Computed properties of Sr2IrZn (P21/m)

This crystal was derived from Sr2RhZn (R3m) by relaxing it anew from a structure of space group P21/m, then replacing Rh by Ir.

r2SCAN: meta-GGA DFT (VASP), gave the structure
PBEsol: plane-wave DFT (VASP), relaxed for itself
PET-OMat-S: machine-learned potential, relaxed for itself

Computing times, on virtual CPUs of a shared Intel Xeon server
Method | k-points | One run
r2SCAN (VASP) | 7×9×5 | 4.2 min on 16 CPUs
PBEsol (VASP) | 7×9×5 | 84 s on 8 CPUs
PET-OMat-S | n/a | under 1 s on 1 CPU
One run is the wall time to compute the 8-atom cell from scratch, at fixed geometry with those k-points, plus any analysis of its bands, orbitals and charges, which differs between methods.

The density of states is a broadened average over interpolated bands, and can be 20% or more from the value at the Fermi level itself.

Method | Formation energy (eV/atom) | Volume per atom (Å³) | Bulk modulus (GPa) | Density of states at E_F (states/eV per atom)
r2SCAN | −0.335 | 27.81 | n/a | 0.38
PBEsol | −0.237 | 26.77 | n/a | 0.40
PET-OMat-S | −0.296 | 28.20 | 34 | n/a

It has no band gap in r2SCAN.

At 0 K, PET-OMat-S finds no imaginary vibration in a supercell of 32 atoms.

The crystal is monoclinic (P21/m). Its primitive cell in JSON:
{"lattice_angstrom": [[6.1614, 0.0, 0.0648], [0.0, 4.333, 0.0], [-2.911, 0.0, 8.303]], "species": ["Zn", "Zn", "Sr", "Sr", "Sr", "Sr", "Ir", "Ir"], "fractional": [[0.6568, 0.75, 0.2791], [0.3432, 0.25, 0.7209], [0.1909, 0.75, 0.419], [0.8091, 0.25, 0.581], [0.7274, 0.75, 0.9399], [0.2726, 0.25, 0.0601], [0.1769, 0.75, 0.7749], [0.8231, 0.25, 0.2251]]}